Relaxed structures: GaAlAsSb

The amount of Se in GaAlAsSb was varied, by putting it in place of one Sb atom in cells of 32 and 16 atoms. In each cell the atoms and the lattice relaxed.

Se substituting for Sb in GaAlAsSb (Pmm2), 12.5% Se, relaxed in PBEsol (VASP):
{"group": "Fmm2", "cell": {"a": 16.546, "b": 16.827, "c": 11.791}, "sites": [["Al", "8c", 0, 0.1201, 0.3808], ["Al", "8c", 0, 0.1265, 0.8836], ["Al", "16e", 0.2496, 0.1253, 0.8854], ["As", "16e", 0.1236, 0.1257, 0.0023], ["As", "16e", 0.1243, 0.123, 0.4991], ["Ga", "8d", 0.1251, 0, 0.1151], ["Ga", "8d", 0.1259, 0, 0.6155], ["Ga", "16e", 0.1244, 0.2486, 0.6141], ["Sb", "4a", 0, 0, 0.7504], ["Sb", "8b", 0.25, 0.25, 0.2496], ["Sb", "8c", 0, 0.2472, 0.2498], ["Sb", "8d", 0.249, 0, 0.2525], ["Se", "4a", 0, 0, 0.252]]}

Se substituting for Sb in GaAlAsSb (Pmm2), 25% Se, relaxed in PBEsol (VASP):
16
Lattice="0 -8.3042 0 -8.2687 0 0 -4.1344 -4.1521 -5.9303" pbc="T T T"
Al -8.269 -12.365 -5.817
Al -8.269 -8.396 -5.817
Al -4.134 -8.322 -5.83
Al -4.134 -4.135 -5.83
As -10.344 -8.345 -4.452
As -6.193 -8.345 -4.452
As -10.344 -4.111 -4.452
As -6.193 -4.111 -4.452
Ga -10.348 -6.228 -3.121
Ga -6.189 -6.228 -3.121
Ga -10.344 -10.38 -3.041
Ga -6.193 -10.38 -3.041
Sb -8.269 -6.228 -1.519
Se -4.134 -6.228 -1.451
Sb -8.269 -2.076 -1.472
Sb -4.134 -2.076 -1.433
